Relaxed structures: GaAlP2

In GaAlP2, one Ga atom in 9 was replaced by Si, Cd or In. All runs used one cell of 36 atoms, in which the atoms and the lattice relaxed.

Si substituting for Ga in GaAlP2 (P3m1), 1 in 9, spin-polarized, relaxed in PBE (VASP):
{"group": "R3m", "cell": {"a": 11.687, "c": 18.973}, "sites": [["Al", "9b", 0.1101, 0.555, 0.6693], ["Al", "9b", 0.1104, 0.2208, 0.3335], ["Al", "9b", 0.1107, 0.2214, 0.6667], ["Ga", "3a", 0, 0, 0.4997], ["Ga", "3a", 0, 0, 0.8336], ["Ga", "18c", 0.0002, 0.3319, 0.8332], ["P", "3a", 0, 0, 0.0467], ["P", "3a", 0, 0, 0.3742], ["P", "3a", 0, 0, 0.7081], ["P", "9b", 0.108, 0.2161, 0.2065], ["P", "9b", 0.1105, 0.221, 0.8766], ["P", "9b", 0.1108, 0.2216, 0.5415], ["P", "18c", 0.0012, 0.3339, 0.3739], ["Si", "3a", 0, 0, 0.1685]]}

Cd substituting for Ga in GaAlP2 (P3m1), 1 in 9, spin-polarized, relaxed in PBE (VASP):
{"group": "R3m", "cell": {"a": 11.691, "c": 19.249}, "sites": [["Al", "9b", 0.1087, 0.5544, 0.0017], ["Al", "9b", 0.1108, 0.5554, 0.334], ["Al", "9b", 0.1111, 0.5555, 0.6653], ["Cd", "3a", 0, 0, 0.1649], ["Ga", "3a", 0, 0, 0.4995], ["Ga", "3a", 0, 0, 0.8334], ["Ga", "18c", 0.0013, 0.334, 0.1665], ["P", "3a", 0, 0, 0.0338], ["P", "3a", 0, 0, 0.3747], ["P", "3a", 0, 0, 0.7083], ["P", "9b", 0.0994, 0.5497, 0.8789], ["P", "9b", 0.1095, 0.5547, 0.5409], ["P", "9b", 0.1109, 0.5554, 0.2091], ["P", "18c", 0.0001, 0.3323, 0.0421]]}

In substituting for Ga in GaAlP2 (P3m1), 1 in 9, relaxed in PBE (VASP):
{"group": "R3m", "cell": {"a": 11.708, "c": 19.229}, "sites": [["Al", "9b", 0.1093, 0.5547, 0.002], ["Al", "9b", 0.1093, 0.5547, 0.6655], ["Al", "9b", 0.1111, 0.5555, 0.3338], ["Ga", "3a", 0, 0, 0.4997], ["Ga", "3a", 0, 0, 0.8333], ["Ga", "18c", 0.0005, 0.3352, 0.1666], ["In", "3a", 0, 0, 0.1663], ["P", "3a", 0, 0, 0.0342], ["P", "3a", 0, 0, 0.3745], ["P", "3a", 0, 0, 0.7081], ["P", "9b", 0.0991, 0.5495, 0.8783], ["P", "9b", 0.1101, 0.5551, 0.5412], ["P", "9b", 0.1111, 0.2222, 0.5423], ["P", "18c", 0.0009, 0.334, 0.7086]]}
